Relaxed structures: GeSiCSn

In GeSiCSn, every Ge atom was replaced by Ta or Pb. Each began in the structure of GeSiCSn, and the atoms and the lattice relaxed within its symmetry.

TaSiCSn (Pmm2), relaxed in PBEsol (GPAW):
{"group": "Pmm2", "cell": {"a": 2.957, "b": 3.064, "c": 7.305}, "sites": [["C", "1a", 0, 0, 0.0267], ["Si", "1c", 0.5, 0, 0.1767], ["Sn", "1b", 0, 0.5, 0.8183], ["Ta", "1d", 0.5, 0.5, 0.4784]]}
